Relaxed structures: Cd4HgS2Se3

One point defect at a time was put into Cd4HgS2Se3: Se-on-S antisite (next to 4 Cd); Se vacancy (site 2 of 3); Hg interstitial. The perfect cell has 30 atoms. Its lattice was held, and the atoms relaxed.

Cd4HgS2Se3 (P1), relaxed in HSE06:
30
Lattice="1.6446 4.2755 -5.8147 -1.6446 8.551 5.8147 9.4675 -2.1378 5.8178" pbc="T T T"
S 3.322 4.276 -3.763
Cd 2.897 6.413 -2.407
Se 0.418 2.138 -1.46
Se 0.418 6.413 -1.46
Se 4.513 2.138 -0.297
Se 4.513 6.414 -0.297
Cd 0.081 0 0.065
Cd 0.081 4.275 0.065
Cd 0.081 8.551 0.065
Se 8.654 2.138 0.881
Cd 4.098 0 1.214
Cd 4.098 4.276 1.214
Cd 4.098 8.551 1.214
S 1.678 4.276 2.051
S 1.678 8.551 2.051
Cd 8.128 0 2.356
Cd 8.128 4.276 2.356
S 5.725 0 3.186
S 5.725 4.275 3.186
S 5.725 8.551 3.186
Cd 1.252 6.413 3.407
Cd 1.252 10.689 3.407
Se -1.226 6.413 4.354
Hg 5.377 2.137 4.6
Hg 5.377 6.413 4.6
Hg 5.377 10.688 4.6
Se 2.869 6.414 5.517
Se 7.01 2.138 6.696
Se 7.01 6.414 6.696
Cd 6.484 4.276 8.171

A neutral Se-on-S antisite (next to 4 Cd) in Cd4HgS2Se3 (P1), 30-atom cell, relaxed in HSE06:
30
Lattice="1.6446 4.2755 -5.8147 -1.6446 8.551 5.8147 9.4675 -2.1378 5.8178" pbc="T T T"
Cd 1.723 4.278 -5.746
S 3.324 4.294 -3.767
Cd 2.881 2.208 -2.359
Cd 2.895 6.415 -2.402
Se 4.522 2.149 -0.277
Se 4.529 6.398 -0.309
Cd 0.02 8.54 0.012
Cd 0.066 4.283 0.077
Se 8.652 2.134 0.873
Cd 4.098 0.002 1.215
Cd 4.104 4.283 1.228
Cd 4.182 8.542 1.195
S 1.679 4.258 2.048
Se 1.68 8.55 2.057
Cd 8.125 4.268 2.342
Cd 8.135 0.004 2.354
S 5.731 -0.005 3.179
S 5.731 4.276 3.19
S 5.753 8.556 3.194
Cd 1.238 6.341 3.455
Se 9.879 4.259 4.34
Se 9.867 0.011 4.372
Hg 5.387 2.127 4.587
Hg 5.374 6.42 4.581
Hg 5.373 10.692 4.594
Se 2.885 6.418 5.525
Se 7.001 2.138 6.696
Se 6.982 6.418 6.689
Cd 6.498 4.281 8.162
Se 8.224 4.281 10.174

A neutral Se-on-S antisite (next to 4 Cd) in Cd4HgS2Se3 (P1), 30-atom cell, relaxed in PBEsol:
30
Lattice="1.6286 4.2355 -5.7562 -1.6282 8.4712 5.7565 9.3727 -2.1174 5.7589" pbc="T T T"
Cd 1.712 4.238 -5.681
S 3.292 4.255 -3.722
Cd 2.862 6.355 -2.377
Cd 2.847 2.19 -2.333
Se 4.475 2.13 -0.274
Se 4.482 6.338 -0.306
Cd 0.026 8.459 0.016
Cd 0.071 4.243 0.083
Se 8.57 2.115 0.865
Cd 4.051 0.002 1.2
Cd 4.059 4.244 1.215
Cd 4.139 8.462 1.18
S 1.664 4.217 2.034
Se 1.665 8.47 2.045
Cd 8.052 0.005 2.329
Cd 8.042 4.227 2.317
S 5.672 -0.005 3.139
S 5.673 4.236 3.153
S 5.695 8.477 3.156
Cd 1.221 6.278 3.422
Se 9.763 0.011 4.331
Se 9.776 4.218 4.297
Se 9.766 8.478 4.318
Hg 5.339 2.106 4.53
Hg 5.325 6.36 4.524
Hg 5.323 10.592 4.536
Se 2.854 6.359 5.47
Se 6.935 2.119 6.632
Se 6.917 6.359 6.624
Cd 6.432 4.242 8.078

A neutral Se-on-S antisite (next to 4 Cd) in Cd4HgS2Se3 (P1), 30-atom cell, relaxed in r2SCAN:
30
Lattice="1.6418 4.2741 -5.8054 -1.6417 8.5482 5.8055 9.4538 -2.1369 5.8093" pbc="T T T"
Cd 1.724 4.277 -5.735
S 3.318 4.293 -3.757
Cd 2.874 2.208 -2.356
Cd 2.889 6.413 -2.399
Se 4.509 2.149 -0.274
Se 4.518 6.395 -0.308
Cd 0.024 8.536 0.013
Cd 0.069 4.282 0.079
Se 8.644 2.133 0.877
Cd 4.088 0.002 1.21
Cd 4.095 4.283 1.225
Cd 4.175 8.538 1.19
S 1.676 4.256 2.049
Se 1.678 8.547 2.059
Cd 8.113 4.266 2.339
Cd 8.123 0.004 2.351
S 5.722 -0.006 3.166
S 5.722 4.274 3.18
S 5.745 8.554 3.183
Cd 1.234 6.338 3.449
Se 9.863 4.257 4.335
Se 9.85 0.011 4.368
Se 9.853 8.554 4.355
Hg 5.385 2.124 4.576
Hg 5.37 6.419 4.569
Hg 5.366 10.688 4.585
Se 2.877 6.416 5.518
Se 6.996 2.138 6.692
Se 6.977 6.416 6.684
Cd 6.49 4.281 8.149

A neutral Se vacancy (site 2 of 3) in Cd4HgS2Se3 (P1), 30-atom cell, relaxed in HSE06:
29
Lattice="1.6446 4.2755 -5.8147 -1.6446 8.551 5.8147 9.4675 -2.1378 5.8178" pbc="T T T"
S 3.357 4.27 -3.757
Cd 2.874 6.442 -2.386
Se 0.454 2.139 -1.503
Se 0.413 6.416 -1.463
Se 4.614 2.103 -0.362
Se 4.597 6.397 -0.357
Cd 0.109 4.266 0.055
Se 8.722 2.162 0.889
Cd 4.202 4.241 1.175
Cd 4.151 8.233 1.427
Cd 4.114 0.37 1.49
S 1.753 4.251 2.02
S 1.705 8.549 1.983
Cd 8.071 4.292 2.374
S 5.828 0.011 3.231
S 5.697 4.349 3.193
S 5.822 8.51 3.201
Cd 1.411 6.392 3.387
Cd 1.282 10.651 3.405
Se -1.064 6.404 4.351
Hg 5.556 10.598 4.541
Hg 5.569 2.273 4.57
Hg 4.018 6.357 4.821
Cd -1.514 8.555 5.837
Cd 9.39 6.419 5.86
Se 6.822 6.408 6.484
Se 7.065 2.145 6.732
Cd 6.576 4.38 8.13
Cd 6.562 8.471 8.053

A neutral Se vacancy (site 2 of 3) in Cd4HgS2Se3 (P1), 30-atom cell, relaxed in PBEsol:
29
Lattice="1.6286 4.2355 -5.7562 -1.6282 8.4712 5.7565 9.3727 -2.1174 5.7589" pbc="T T T"
S 3.321 4.226 -3.729
Cd 2.845 6.377 -2.381
Se 0.435 2.124 -1.489
Se 4.569 2.104 -0.367
Se 4.546 6.332 -0.361
Cd 0.114 4.232 0.074
Se 8.63 2.149 0.891
Cd 4.148 4.207 1.18
Cd 4.077 0.329 1.424
Cd 4.102 8.165 1.405
S 1.735 4.229 2.021
S 1.672 8.464 1.965
Cd 7.974 4.261 2.36
S 5.764 0.001 3.186
S 5.622 4.36 3.195
S 5.757 8.372 3.2
Cd 1.261 10.552 3.361
Cd 1.503 6.345 3.451
Se 9.775 4.239 4.312
Se -1.032 6.34 4.292
Hg 5.496 2.24 4.497
Hg 5.503 10.49 4.484
Hg 4.063 6.331 4.769
Cd 9.286 6.367 5.799
Cd -1.502 8.464 5.771
Se 6.697 6.34 6.378
Se 6.987 2.124 6.659
Cd 6.492 8.386 7.964
Cd 6.51 4.335 8.051

A neutral Se vacancy (site 2 of 3) in Cd4HgS2Se3 (P1), 30-atom cell, relaxed in r2SCAN:
29
Lattice="1.6418 4.2741 -5.8054 -1.6417 8.5482 5.8055 9.4538 -2.1369 5.8093" pbc="T T T"
S 3.363 4.259 -3.759
Cd 2.877 6.432 -2.397
Se 0.456 2.138 -1.499
Se 0.415 6.417 -1.466
Se 4.621 2.106 -0.362
Se 4.598 6.396 -0.373
Cd 0.125 0.006 0.03
Cd 0.116 4.269 0.054
Se 8.707 2.172 0.909
Cd 4.208 4.247 1.17
Cd 4.128 0.329 1.45
Cd 4.164 8.258 1.388
S 1.76 4.258 2.02
S 1.711 8.545 1.978
Cd 8.041 4.309 2.379
S 5.825 0.004 3.222
S 5.671 4.408 3.209
S 5.803 8.454 3.213
Cd 1.396 6.395 3.378
Cd 1.289 10.648 3.402
Se -1.074 6.4 4.348
Hg 5.583 2.29 4.529
Hg 5.584 10.571 4.519
Hg 3.929 6.357 4.922
Cd 9.37 6.41 5.861
Se 6.794 6.399 6.464
Se 7.059 2.146 6.717
Cd 6.559 8.462 8.04
Cd 6.554 4.374 8.119

A neutral Hg interstitial in Cd4HgS2Se3 (P1), 30-atom cell, relaxed in HSE06:
31
Lattice="1.6446 4.2755 -5.8147 -1.6446 8.551 5.8147 9.4675 -2.1378 5.8178" pbc="T T T"
S 3.407 4.352 -3.758
Cd 2.942 2.228 -2.418
Cd 2.996 6.482 -2.408
Se 0.478 2.212 -1.464
Se 0.522 6.446 -1.492
Hg 7.057 2.282 -1.117
Se 4.555 2.222 -0.307
Se 4.534 6.502 -0.249
Cd 0.122 4.341 0.046
Cd 0.31 8.617 -0.029
Cd 0.175 0.095 0.079
Se 8.749 2.222 0.887
Cd 4.161 0.081 1.197
Cd 4.16 4.349 1.232
Cd 4.142 8.579 1.304
S 1.731 4.308 2.005
S 1.738 8.66 2.053
Cd 8.217 0.086 2.35
Cd 8.191 4.345 2.378
S 5.794 4.318 3.178
Cd 1.229 6.477 3.236
S 5.767 0.317 3.292
S 5.737 8.41 3.381
Se -1.148 6.529 4.365
Hg 5.43 6.316 4.701
Hg 5.413 2.332 4.75
Se 2.736 6.429 5.387
Se 7.305 6.423 6.702
Se 7.096 2.227 6.774
Hg 4.542 6.47 7.656
Cd 6.527 4.298 8.283

A neutral Hg interstitial in Cd4HgS2Se3 (P1), 30-atom cell, relaxed in PBEsol:
31
Lattice="1.6286 4.2355 -5.7562 -1.6282 8.4712 5.7565 9.3727 -2.1174 5.7589" pbc="T T T"
S 3.385 4.307 -3.704
Cd 2.902 2.21 -2.376
Cd 2.972 6.42 -2.384
Se 0.518 6.383 -1.478
Se 0.458 2.185 -1.446
Hg 6.995 2.256 -1.123
Se 4.506 2.19 -0.292
Se 4.487 6.446 -0.239
Cd 0.122 4.298 0.046
Cd 0.351 8.546 -0.045
Cd 0.176 0.1 0.107
Se 8.661 2.192 0.892
Cd 4.128 0.057 1.185
Cd 4.117 4.304 1.215
Cd 4.115 8.516 1.294
S 1.715 4.265 1.986
S 1.731 8.594 2.036
Cd 8.125 0.059 2.317
Cd 8.104 4.3 2.354
S 5.732 4.285 3.143
Cd 1.19 6.423 3.161
S 5.707 0.298 3.263
S 5.674 8.345 3.358
Se -1.144 6.488 4.318
Hg 5.365 2.32 4.704
Hg 5.359 6.253 4.679
Se 2.676 6.364 5.31
Se 7.267 6.358 6.627
Se 7.029 2.211 6.719
Hg 4.504 6.41 7.547
Cd 6.446 4.278 8.194

A neutral Hg interstitial in Cd4HgS2Se3 (P1), 30-atom cell, relaxed in r2SCAN:
31
Lattice="1.6418 4.2741 -5.8054 -1.6417 8.5482 5.8055 9.4538 -2.1369 5.8093" pbc="T T T"
S 3.417 4.351 -3.754
Cd 2.927 2.233 -2.421
Cd 3.003 6.476 -2.408
Se 0.465 2.212 -1.473
Se 0.529 6.438 -1.492
Hg 7.047 2.333 -1.114
Se 4.538 2.216 -0.311
Se 4.517 6.501 -0.237
Cd 0.119 4.336 0.04
Cd 0.34 8.615 -0.042
Cd 0.186 0.103 0.082
Se 8.746 2.216 0.889
Cd 4.173 0.061 1.179
Cd 4.15 4.339 1.227
Cd 4.151 8.582 1.32
S 1.725 4.302 1.999
S 1.742 8.662 2.053
Cd 8.195 0.064 2.324
Cd 8.18 4.331 2.379
S 5.785 4.314 3.163
Cd 1.208 6.475 3.204
S 5.758 0.348 3.279
S 5.717 8.406 3.403
Se -1.154 6.534 4.357
Hg 5.416 6.297 4.719
Hg 5.406 2.352 4.774
Se 2.705 6.41 5.362
Se 7.327 6.405 6.692
Se 7.094 2.228 6.788
Hg 4.533 6.467 7.647
Cd 6.492 4.305 8.28
